Computed properties of TaTi3Ru2Rh2Co4Al4 (Fmm2)

TaTi3Ru2Rh2Co4Al4 was derived from Ti2IrRhCo2Al2 (P-4m2) by replacing Ir by Ru, then replacing 25% of the Ti by Ta in an ordered pattern.

PBEsol: plane-wave DFT (VASP), gave the structure
PET-OMat-S: machine-learned potential, relaxed for itself

Computing times, on virtual CPUs of a shared Intel Xeon server
Method | k-points | One run
PBEsol (VASP) | 5×5×5 | not given
r2SCAN (VASP) | 5×5×5 | not given
SCAN+rVV10 (VASP) | 5×5×5 | not given
PET-OMat-S | n/a | under 1 s on 1 CPU
PBEsol+DMFT (w2dynamics) | 6×6×6 | 19 min on 16 CPUs
One run is the wall time to compute the 16-atom cell from scratch, at fixed geometry with those k-points, plus any analysis of its bands, orbitals and charges, which differs between methods. DMFT's k-points and times are for primitive cells, which can have fewer atoms, and one run covers its bands and all the iterations of its loop.

The properties listed below are for a state with no moment on Co. The density of states is a broadened average over interpolated bands, and can be 20% or more from the value at the Fermi level itself.

The crystal is orthorhombic (Fmm2). Its primitive cell in extended XYZ format, in Å:
16
Lattice="-4.19 4.19 0 -4.19 -4.19 0 4.19 0 5.9563" pbc="T T T"
Al 0 2.095 4.466
Al 0 -2.095 4.473
Al -6.285 0 1.487
Al -2.095 0 1.487
Ta -4.19 -2.095 1.497
Ti -4.19 2.095 1.502
Ti 2.095 0 4.456
Ti -2.095 0 4.456
Co 0 4.187 5.953
Co 0 0.003 5.953
Co -2.092 -2.095 2.984
Co -2.098 2.095 2.984
Rh -2.076 2.095 5.945
Rh 2.076 2.095 5.945
Ru 0 -0.014 2.987
Ru -4.19 0.014 2.987

Property | Method and value
Formation energy (eV/atom) | PBEsol gives −0.713, PET-OMat-S gives −0.718
Volume per atom (Å³) | PBEsol gives 13.07, PET-OMat-S gives 13.52
Bulk modulus (GPa) | PET-OMat-S gives 192
Density of states within 0.4 eV of E_F (states/eV per atom) | PBEsol gives 0.69

It has no band gap in PBEsol. Dynamical mean-field theory (PBEsol+DMFT in w2dynamics; U = 7.3 eV and J = 0.88 eV on Co d; U = 4.5 eV and J = 0.67 eV on Rh d; U = 4.7 eV and J = 0.62 eV on Ru d; U = 3.7 eV and J = 0.57 eV on Ti d) describes the paramagnet at 600 K. Such results depend on U and J. The paramagnet is a Fermi liquid. It has a mass enhancement of 1.5 and no large unscreened d moment.

At 0 K, PET-OMat-S finds no imaginary vibration in a supercell of 64 atoms.